Relaxed structures: K2LiScCl6

Films of K2LiScCl6 with (100) faces were cut to different thicknesses. Each has the bulk's composition, and bare surfaces. The in-plane lattice was held at the bulk's, and all atoms relaxed.

The (100) surface of K2LiScCl6 (I4/m), 3.4 Å film, relaxed in HSE06:
10
Lattice="10.307 0 0 0 6.9983 0 0 0 15.7651" pbc="T T F"
Cl 5.154 5.407 6.723
Cl 0 1.383 6.77
K 2.868 0 7.883
K 7.439 0 7.883
Sc 0 3.499 7.883
Cl 2.362 3.499 7.883
Li 5.154 3.499 7.883
Cl 7.945 3.499 7.883
Cl 5.154 1.592 9.042
Cl 0 5.615 8.995

The (100) surface of K2LiScCl6 (I4/m), 3.4 Å film, relaxed in PBEsol:
10
Lattice="10.1434 0 0 0 6.8927 0 0 0 15.7651" pbc="T T F"
Cl 5.072 5.348 6.705
Cl 0 1.335 6.782
K 2.816 0 7.883
K 7.328 0 7.883
Sc 0 3.446 7.883
Cl 2.357 3.446 7.883
Li 5.072 3.446 7.883
Cl 7.787 3.446 7.883
Cl 0 5.557 8.983
Cl 5.072 1.545 9.06

The (100) surface of K2LiScCl6 (I4/m), 3.4 Å film, relaxed in r2SCAN:
10
Lattice="10.2523 0 0 0 6.9491 0 0 0 15.7651" pbc="T T F"
Cl 5.126 5.386 6.704
Cl 0 1.355 6.764
K 2.836 0 7.883
K 7.416 0 7.883
Sc 0 3.475 7.883
Cl 2.37 3.475 7.883
Li 5.126 3.475 7.883
Cl 7.883 3.475 7.883
Cl 0 5.595 9.001
Cl 5.126 1.563 9.061

The (100) surface of K2LiScCl6 (I4/m), 3.4 Å film, relaxed in r2SCAN+rVV10:
10
Lattice="10.1841 0 0 0 6.8832 0 0 0 15.7651" pbc="T T F"
Cl 5.092 5.342 6.684
Cl 0 1.331 6.751
K 2.812 0 7.883
K 7.373 0 7.883
Sc 0 3.442 7.883
Cl 2.368 3.442 7.883
Li 5.092 3.442 7.883
Cl 7.816 3.442 7.883
Cl 0 5.552 9.014
Cl 5.092 1.541 9.081

The (100) surface of K2LiScCl6 (I4/m), 6.9 Å film, relaxed in HSE06:
20
Lattice="10.307 0 0 0 6.9983 0 0 0 19.2115" pbc="T T F"
Cl 0 2.358 6.505
K 2.552 0.689 7.622
K 7.755 0.689 7.622
Cl 0 5.943 7.713
Cl 5.154 5.953 8.132
Sc 0 3.636 8.559
Cl 2.45 3.696 8.558
Cl 7.857 3.696 8.558
Cl 5.154 1.85 9.195
Li 5.154 4.035 9.185
Cl 0 1.65 10.016
Li 0 6.463 10.026
Cl 2.704 6.801 10.654
Cl 7.603 6.801 10.654
Sc 5.154 6.862 10.653
Cl 0 4.545 11.08
Cl 5.154 4.554 11.499
K 2.601 2.81 11.59
K 7.706 2.81 11.59
Cl 5.154 1.141 12.706

The (100) surface of K2LiScCl6 (I4/m), 6.9 Å film, relaxed in PBEsol:
20
Lattice="10.1434 0 0 0 6.8927 0 0 0 19.2115" pbc="T T F"
Cl 0 2.315 6.523
K 2.513 0.699 7.676
K 7.63 0.699 7.676
Cl 0 5.875 7.704
Cl 5.072 5.904 8.121
Sc 0 3.591 8.551
Cl 2.44 3.678 8.561
Cl 7.704 3.678 8.561
Cl 5.072 1.836 9.24
Li 5.072 4.004 9.177
Cl 0 1.61 9.971
Li 0 6.335 10.034
Cl 2.632 6.661 10.65
Sc 5.072 6.748 10.661
Cl 7.511 6.661 10.65
Cl 0 4.435 11.091
K 2.559 2.748 11.535
K 7.585 2.748 11.535
Cl 5.072 4.464 11.508
Cl 5.072 1.132 12.689

The (100) surface of K2LiScCl6 (I4/m), 6.9 Å film, relaxed in r2SCAN:
20
Lattice="10.2523 0 0 0 6.9491 0 0 0 19.2115" pbc="T T F"
Cl 0 2.355 6.502
K 2.545 0.7 7.638
K 7.708 0.7 7.638
Cl 0 5.926 7.707
Cl 5.126 5.922 8.101
Sc 0 3.626 8.555
Cl 2.454 3.698 8.569
Cl 7.798 3.698 8.569
Cl 5.126 1.84 9.221
Li 5.126 4.017 9.17
Cl 0 1.634 9.99
Li 0 6.407 10.042
Cl 2.672 6.725 10.642
Cl 7.581 6.725 10.642
Sc 5.126 6.798 10.657
Cl 0 4.502 11.111
Cl 5.126 4.497 11.504
K 2.581 2.775 11.573
K 7.671 2.775 11.573
Cl 5.126 1.12 12.709

The (100) surface of K2LiScCl6 (I4/m), 6.9 Å film, relaxed in r2SCAN+rVV10:
20
Lattice="10.1841 0 0 0 6.8832 0 0 0 19.2115" pbc="T T F"
Cl 0 2.336 6.514
K 2.536 0.699 7.634
K 7.648 0.699 7.634
Cl 0 5.887 7.711
Cl 5.092 5.857 8.077
Sc 0 3.597 8.568
Cl 2.448 3.674 8.587
Cl 7.737 3.674 8.587
Cl 5.092 1.819 9.205
Li 5.092 3.98 9.17
Cl 0 1.623 10.006
Li 0 6.345 10.042
Cl 2.645 6.65 10.624
Sc 5.092 6.728 10.644
Cl 7.54 6.65 10.624
Cl 0 4.467 11.134
Cl 5.092 4.438 11.5
K 2.556 2.743 11.577
K 7.629 2.743 11.577
Cl 5.092 1.105 12.697

The (100) surface of K2LiScCl6 (I4/m), 10.3 Å film, relaxed in HSE06:
30
Lattice="10.307 0 0 0 6.9983 0 0 0 22.6578" pbc="T T F"
Cl 5.154 5.757 6.327
Cl 0 1.579 6.415
K 2.728 0.046 7.627
K 7.579 0.046 7.627
Li 5.154 4.062 7.754
Cl 2.446 3.478 7.886
Cl 7.861 3.478 7.886
Sc 0 3.307 8.053
Cl 0 5.658 8.791
Cl 5.154 1.399 9.284
Cl 5.154 4.937 9.961
Cl 0 2.15 10.148
Li 0 0 11.329
Cl 2.64 0 11.329
Sc 5.154 0 11.329
Cl 7.667 0 11.329
K 2.739 3.499 11.329
K 7.568 3.499 11.329
Cl 0 4.848 12.509
Cl 5.154 2.061 12.697
Cl 5.154 5.599 13.374
Cl 0 1.34 13.867
Sc 0 3.692 14.604
Cl 2.446 3.52 14.772
Cl 7.861 3.52 14.772
Li 5.154 2.936 14.904
K 2.728 6.952 15.031
K 7.579 6.952 15.031
Cl 0 5.419 16.242
Cl 5.154 1.241 16.331

The (100) surface of K2LiScCl6 (I4/m), 10.3 Å film, relaxed in PBEsol:
30
Lattice="10.1434 0 0 0 6.8927 0 0 0 22.6578" pbc="T T F"
Cl 5.072 5.682 6.412
Cl 0 1.498 6.53
K 2.687 0.01 7.754
K 7.457 0.01 7.754
Li 5.072 3.92 7.773
Cl 2.429 3.449 7.929
Cl 7.714 3.449 7.929
Sc 0 3.261 8.111
Cl 0 5.59 8.911
Cl 5.072 1.425 9.309
Cl 5.072 4.869 9.953
Cl 0 2.131 10.19
Li 0 0 11.329
Cl 2.581 0 11.329
Sc 5.072 0 11.329
Cl 7.562 0 11.329
K 2.704 3.446 11.329
K 7.439 3.446 11.329
Cl 0 4.762 12.467
Cl 5.072 2.024 12.704
Cl 5.072 5.468 13.349
Cl 0 1.303 13.747
Sc 0 3.631 14.547
Cl 2.429 3.443 14.729
Cl 7.714 3.443 14.729
Li 5.072 2.973 14.885
K 2.687 6.883 14.904
K 7.457 6.883 14.904
Cl 0 5.395 16.128
Cl 5.072 1.211 16.245

The (100) surface of K2LiScCl6 (I4/m), 10.3 Å film, relaxed in r2SCAN:
30
Lattice="10.2523 0 0 0 6.9491 0 0 0 22.6578" pbc="T T F"
Cl 5.126 5.718 6.374
Cl 0 1.504 6.493
K 2.712 0.003 7.736
K 7.54 0.003 7.736
Li 5.126 3.958 7.747
Cl 2.447 3.469 7.907
Cl 7.805 3.469 7.907
Sc 0 3.28 8.08
Cl 0 5.622 8.895
Cl 5.126 1.428 9.294
Cl 5.126 4.909 9.945
Cl 0 2.14 10.173
Li 0 0 11.329
Cl 2.615 0 11.329
Sc 5.126 0 11.329
Cl 7.637 0 11.329
K 2.725 3.475 11.329
K 7.527 3.475 11.329
Cl 0 4.809 12.485
Cl 5.126 2.04 12.713
Cl 5.126 5.521 13.364
Cl 0 1.327 13.763
Sc 0 3.669 14.578
Cl 2.447 3.48 14.751
Cl 7.805 3.48 14.751
Li 5.126 2.991 14.911
K 2.712 6.946 14.922
K 7.54 6.946 14.922
Cl 0 5.445 16.165
Cl 5.126 1.231 16.284

The (100) surface of K2LiScCl6 (I4/m), 10.3 Å film, relaxed in r2SCAN+rVV10:
30
Lattice="10.1841 0 0 0 6.8832 0 0 0 22.6578" pbc="T T F"
Cl 5.092 5.664 6.409
Cl 0 1.449 6.536
Li 5.092 3.882 7.755
K 2.694 6.872 7.796
K 7.49 6.872 7.796
Cl 2.442 3.437 7.928
Cl 7.743 3.437 7.928
Sc 0 3.246 8.098
Cl 0 5.572 8.951
Cl 5.092 1.434 9.302
Cl 5.092 4.859 9.942
Cl 0 2.12 10.191
Li 0 0 11.329
Cl 2.589 0 11.329
Sc 5.092 0 11.329
Cl 7.596 0 11.329
K 2.704 3.442 11.329
K 7.48 3.442 11.329
Cl 0 4.763 12.467
Cl 5.092 2.024 12.716
Cl 5.092 5.449 13.355
Cl 0 1.312 13.707
Sc 0 3.637 14.56
Cl 2.442 3.446 14.729
Cl 7.743 3.446 14.729
K 2.694 0.011 14.862
K 7.49 0.011 14.862
Li 5.092 3.002 14.903
Cl 0 5.434 16.121
Cl 5.092 1.219 16.249

The (100) surface of K2LiScCl6 (I4/m), 13.8 Å film, relaxed in HSE06:
40
Lattice="10.307 0 0 0 6.9983 0 0 0 26.1042" pbc="T T F"
Cl 0 1.57 6.35
Cl 5.154 5.777 6.36
K 2.698 0.061 7.597
K 7.609 0.061 7.597
Cl 2.444 3.499 7.82
Cl 7.863 3.499 7.82
Li 5.154 4.092 7.797
Sc 0 3.302 7.989
Cl 0 5.629 8.839
Cl 5.154 1.386 9.255
Cl 0 2.08 10.022
Cl 5.154 4.907 10.036
Sc 5.154 0.038 11.304
K 2.631 3.482 11.331
K 7.676 3.482 11.331
Li 0 6.875 11.317
Cl 2.657 6.98 11.32
Cl 7.65 6.98 11.32
Cl 5.154 2.1 12.681
Cl 0 4.807 12.651
Cl 0 1.399 13.424
Cl 5.154 5.691 13.453
K 2.523 0.017 14.773
K 7.784 0.017 14.773
Sc 0 3.462 14.801
Cl 2.497 3.518 14.784
Cl 7.81 3.518 14.784
Li 5.154 3.623 14.787
Cl 5.154 1.419 16.082
Cl 0 5.591 16.068
Cl 0 2.113 16.849
Cl 5.154 4.868 17.265
Sc 5.154 0.197 18.115
Cl 2.709 0 18.285
Cl 7.598 0 18.285
Li 0 6.405 18.307
K 2.456 3.439 18.507
K 7.851 3.439 18.507
Cl 0 4.72 19.744
Cl 5.154 1.929 19.754

The (100) surface of K2LiScCl6 (I4/m), 13.8 Å film, relaxed in PBEsol:
40
Lattice="10.1434 0 0 0 6.8927 0 0 0 26.1042" pbc="T T F"
Cl 0 1.494 6.481
Cl 5.072 5.69 6.483
K 2.663 0.029 7.758
K 7.48 0.029 7.758
Cl 2.427 3.464 7.905
Cl 7.717 3.464 7.905
Li 5.072 3.94 7.864
Sc 0 3.249 8.074
Cl 0 5.561 8.964
Cl 5.072 1.44 9.295
Cl 0 2.053 10.098
Cl 5.072 4.864 10.066
Cl 2.593 0.007 11.334
Cl 7.551 0.007 11.334
Sc 5.072 0.074 11.332
K 2.596 3.447 11.342
K 7.547 3.447 11.342
Li 0 6.743 11.302
Cl 0 4.708 12.65
Cl 5.072 2.118 12.696
Cl 0 1.328 13.408
Cl 5.072 5.631 13.455
Sc 0 3.373 14.772
Cl 2.479 3.439 14.77
Cl 7.665 3.439 14.77
Li 5.072 3.596 14.802
K 2.475 6.892 14.762
K 7.668 6.892 14.762
Cl 5.072 1.393 16.006
Cl 0 5.475 16.039
Cl 0 2.006 16.809
Cl 5.072 4.779 17.14
Sc 5.072 0.197 18.03
Li 0 6.399 18.24
Cl 2.645 6.875 18.199
Cl 7.498 6.875 18.199
K 2.408 3.417 18.346
K 7.735 3.417 18.346
Cl 5.072 1.953 19.623
Cl 0 4.649 19.621

The (100) surface of K2LiScCl6 (I4/m), 13.8 Å film, relaxed in r2SCAN:
40
Lattice="10.2523 0 0 0 6.9491 0 0 0 26.1042" pbc="T T F"
Cl 0 1.493 6.436
Cl 5.126 5.736 6.422
K 2.687 0.019 7.727
K 7.566 0.019 7.727
Li 5.126 3.983 7.806
Cl 2.444 3.486 7.86
Cl 7.808 3.486 7.86
Sc 0 3.269 8.027
Cl 0 5.589 8.942
Cl 5.126 1.435 9.264
Cl 5.126 4.9 10.029
Cl 0 2.068 10.068
Sc 5.126 0.063 11.312
K 2.62 3.476 11.328
K 7.632 3.476 11.328
Li 0 6.809 11.301
Cl 2.628 6.948 11.318
Cl 7.625 6.948 11.318
Cl 5.126 2.123 12.685
Cl 0 4.76 12.656
Cl 0 1.351 13.419
Cl 5.126 5.664 13.448
Sc 0 3.411 14.793
Cl 2.499 3.476 14.786
Cl 7.754 3.476 14.786
Li 5.126 3.615 14.803
K 2.506 6.948 14.777
K 7.747 6.948 14.777
Cl 5.126 1.406 16.036
Cl 0 5.524 16.075
Cl 0 2.039 16.84
Cl 5.126 4.835 17.162
Sc 5.126 0.206 18.077
Cl 2.682 6.938 18.244
Cl 7.57 6.938 18.244
Li 0 6.44 18.299
K 2.44 3.455 18.377
K 7.813 3.455 18.377
Cl 5.126 1.981 19.669
Cl 0 4.688 19.682

The (100) surface of K2LiScCl6 (I4/m), 13.8 Å film, relaxed in r2SCAN+rVV10:
40
Lattice="10.1841 0 0 0 6.8832 0 0 0 26.1042" pbc="T T F"
Cl 0 1.422 6.507
Cl 5.092 5.678 6.47
Li 5.092 3.901 7.825
K 2.671 6.879 7.811
K 7.513 6.879 7.811
Cl 2.437 3.451 7.897
Cl 7.747 3.451 7.897
Sc 0 3.225 8.064
Cl 0 5.528 9.017
Cl 5.092 1.452 9.279
Cl 5.092 4.861 10.034
Cl 0 2.047 10.11
Cl 2.6 0.006 11.33
Cl 7.585 0.006 11.33
Sc 5.092 0.075 11.322
K 2.601 3.455 11.334
K 7.583 3.455 11.334
Li 0 6.738 11.309
Cl 5.092 2.131 12.686
Cl 0 4.709 12.657
Cl 0 1.311 13.418
Cl 5.092 5.616 13.447
Sc 0 3.366 14.782
Cl 2.492 3.436 14.774
Cl 7.692 3.436 14.774
Li 5.092 3.586 14.796
K 2.491 6.87 14.77
K 7.693 6.87 14.77
Cl 5.092 1.395 15.994
Cl 0 5.464 16.07
Cl 0 1.99 16.825
Cl 5.092 4.796 17.087
Sc 5.092 0.217 18.04
Cl 2.655 6.874 18.208
Cl 7.529 6.874 18.208
K 2.421 3.445 18.293
K 7.763 3.445 18.293
Li 0 6.423 18.279
Cl 5.092 2.019 19.597
Cl 0 4.647 19.634
